Crystal record: SrV2Al2O7 (P1)

The starting structure is that of BaSb2Al2O7 (R32), with Sb replaced by V, and Ba replaced by Sr.

VASP relaxed the atoms and the lattice in PBE+U, with PBE PAW potentials (O, Al, V_pv, Sr_sv), a 520 eV cutoff, Gaussian smearing of 0.05 eV, U = 3.25 eV on V d and 5×5×5 k-points along the computed cell's own vectors. r2SCAN was run once at that geometry, with no U, from the same starting spins. The spins are collinear and spin–orbit coupling is left out, so no moment has an orbital part. An atom's moment is the part within a sphere round it, so the atoms' moments needn't add up to the cell's. In a test, such moments on V to Ni lay typically 0.2 to 0.4 μB from measured ordered moments. In a test, a search of spin orders like the one below ended with antiparallel spins for three in four known antiferromagnets, and with parallel ones for seven in eight ferromagnets.

Computing times, on virtual CPUs of a shared Intel Xeon server
Method | k-points | Work | Runs | Total CPU time
PBE+U (VASP) | 5×5×5 | 1 cell of 12 atoms, relaxed | 37 | 11 h
r2SCAN (VASP) | 5×5×5 | 1 cell of 12 atoms, fixed geometry | 1 | 36 min
A total includes any relaxation, mostly from another method's geometry, and further runs for band edges, spin states, other properties or references, whose cells and meshes can differ.

The atoms moved far, or the cell changed much in shape, as it relaxed. So its bonds may not be those of the starting structure. The relaxed crystal lies within 0.1 Å of the higher symmetry C2. In a test of crystals so near a higher symmetry, about one in twenty had stopped over 1 meV per atom short of its minimum. The PBE+U formation energy is against the pure elements, each relaxed by the same method but with no U on V. It includes the fitted corrections of Wang et al. (2021) that the Materials Project uses: −0.687 eV for each O and −1.700 eV for each V. In a test on known compounds, such values lay typically 0.05 eV per atom from measured enthalpies, and over 0.18 in one case of ten. It doesn't show whether the crystal is stable against other compounds.

Property | Method and value
Net spin moment of the 12-atom cell | PBE+U gives 4.00 μB, r2SCAN gives 4.00 μB
Formation energy | PBE+U gives −2.875 eV/atom
Volume | PBE+U gives 14.35 Å³ per atom

In PBE+U the state given has parallel spins, and a gap at the computed k-points. Its spins started with sizes of 3 μB on V. The crystal was first relaxed from a start with parallel spins, and two other patterns of signs were then tried at that geometry. The first state was taken further. The nearest other had antiparallel spins that cancel, and lay within 1 meV per atom of V of it, above or below. So small a difference leaves the true order open. While the symmetry was kept, the lowest of these states had partly filled d levels and no gap. So it was relaxed again with no symmetry, which lets the d orbitals fill otherwise. That lowered it by 184 meV per atom, and gave the structure and values here. The orders weren't compared again. Any distortions of under 0.02 Å were then averaged out. The crystal started in the space group R32 and ended in P1. That change may belong to this one state at 0 K, and need not be seen in a sample.

The crystal is triclinic, P1 (No. 1), with a = 5.226 Å, b = 5.413 Å, c = 7.441 Å, α = 83.9°, β = 69.6°, γ = 61.1°. These and the sites are of the conventional cell, and the computed one has 12 atoms.

Element | Site | Position | Spin moment in PBE+U (μB) | Spin moment in r2SCAN (μB)
O | 1a | 0.5100, 0.8267, 0.8088 | 0.00 | 0.01
O | 1a | 0.9871, 0.0518, 0.6320 | −0.01 | 0.00
O | 1a | 0.2721, 0.4844, 0.7443 | −0.01 | −0.01
O | 1a | 0.1459, 0.1722, 0.1901 | 0.00 | 0.01
O | 1a | 0.5025, 0.5144, 0.2524 | −0.01 | 0.00
O | 1a | 0.8203, 0.9990, 0.9985 | −0.01 | −0.01
O | 1a | 0.6721, 0.9471, 0.3653 | −0.01 | 0.00
Al | 1a | 0.1838, 0.8338, 0.7883 | 0.01 | 0.01
Al | 1a | 0.8070, 0.1650, 0.2093 | 0.01 | 0.01
V | 1a | 0.5256, 0.8501, 0.1920 | 1.88 | 1.82
V | 1a | 0.5713, 0.1485, 0.8038 | 1.88 | 1.82
Sr | 1a | 0.0273, 0.4991, 0.4981 | 0.00 | 0.00